Tetragonal MoWGe2Si2 from first principles

This crystal was modelled from WGeSi (I4mm; itself made from WSi2 by substitution) by replacing 50% of the W by Mo in an ordered pattern.

The geometry is from PBEsol (420 eV cutoff) under symmetry constraints. Values from the machine-learned potential PET-OMat-S follow a separate relaxation.

Computing times, on virtual CPUs of a shared Intel Xeon (Granite Rapids) server
Method | k-points | One run
PBEsol | 6×6×6 | 94 s on 1 CPU
r2SCAN+SOC | 6×6×6 | 5.4 min on 2 CPUs
PET-OMat-S | n/a | under 1 s on 1 CPU
One run is the wall time to compute the 12-atom cell from scratch, at fixed geometry with those k-points, plus any analysis of its bands, orbitals and charges, which differs between methods.

The density of states is a broadened average over interpolated bands, and can be 20% or more from the value at the Fermi level itself.

The crystal is tetragonal (I41md). Its primitive cell in extended XYZ format, in Å:
12
Lattice="3.2504 -3.2504 0 3.2504 3.2504 0 0 3.2504 7.9991" pbc="T T T"
Si 3.25 3.25 5.289
Si 4.876 1.625 1.297
Si 3.25 0 5.296
Si 1.625 1.625 1.29
Ge 3.25 3.25 2.674
Ge 1.625 1.625 6.685
Ge 3.25 0 2.686
Ge 4.876 1.625 6.674
Mo 3.25 3.25 0.026
Mo 4.876 1.625 4.025
W 1.625 1.625 4.026
W 3.25 0 0.027

Formation energy (eV/atom): PBEsol gives −0.310, PET-OMat-S gives −0.185
Volume per atom (Å³): PBEsol gives 14.09, PET-OMat-S gives 14.49
Bulk modulus (GPa): PET-OMat-S gives 180
Density of states within 0.4 eV of E_F (states/eV per atom): PBEsol gives 0.18

It has no band gap in PBEsol, and the states at the Fermi level are mainly Mo d and W d.

At 0 K, PET-OMat-S finds no imaginary vibration in a supercell of 48 atoms.